Computed properties of Sn3Sb (I-42d)

This crystal was modelled from Sn (I41/amd) by replacing 25% of the Sn by Pb in an ordered pattern, then replacing Pb by In, then replacing In by Sb.

How was it computed?
We optimised the atoms and lattice with plane-wave r2SCAN in our DFT code, keeping the symmetry. For comparison we relaxed it with PBEsol (our DFT code) and the machine-learned potential SevenNet-0.

Computing times, on virtual CPUs of a shared AMD EPYC server
Method | k-points | One run
r2SCAN (our DFT code) | 7×7×7 | 2.9 min on 1 CPU
r2SCAN (GPAW) | 7×7×7 | not given
PBEsol (our DFT code) | 7×7×7 | 88 s on 1 CPU
r2SCAN+rVV10 (VASP) | 7×7×7 | not given
rMS-RPBEl (VASP) | 7×7×7 | not given
HSE06 (our DFT code) | 6×6×6 | 2.5 min on 8 CPUs
SevenNet-0 | n/a | under 1 s on 1 CPU
One run is the wall time to compute the 8-atom cell from scratch, at fixed geometry with those k-points, plus any analysis of its bands, orbitals and charges, which differs between methods.

The density of states is a broadened average over interpolated bands, and can be 20% or more from the value at the Fermi level itself.

Where are the atoms?
The crystal is tetragonal (I-42d). Its primitive cell in JSON:
{"lattice_angstrom": [[0.0, 0.0, -6.3894], [0.0, -5.9249, 3.1947], [-5.9249, 0.0, 3.1947]], "species": ["Sb", "Sb", "Sn", "Sn", "Sn", "Sn", "Sn", "Sn"], "fractional": [[0.625, 0.5, 0.0], [0.875, 0.0, 0.5], [0.125, 0.5, 0.0], [0.375, 0.0, 0.5], [0.0032, 0.0032, 0.0032], [0.25, 0.5032, 0.4968], [0.4968, 0.9968, 0.9968], [0.75, 0.4968, 0.5032]]}

What does the calculation predict?
Formation energy (eV/atom): r2SCAN gives 0.111, PBEsol gives −0.017, SevenNet-0 gives 0.025
Volume per atom (Å³): r2SCAN gives 28.04, PBEsol gives 27.28, SevenNet-0 gives 29.05
Bulk modulus (GPa): PBEsol gives 57
Density of states at E_F (states/eV per atom): r2SCAN gives 0.45, PBEsol gives 0.49
Highest phonon at Γ (cm⁻¹): PBEsol gives 129, SevenNet-0 gives 110

It has no band gap in r2SCAN. It has none in HSE06 either.

What is known of its stability?
At 0 K, SevenNet-0 finds almost no stiffness against one strain. In r2SCAN it is unstable against its elements.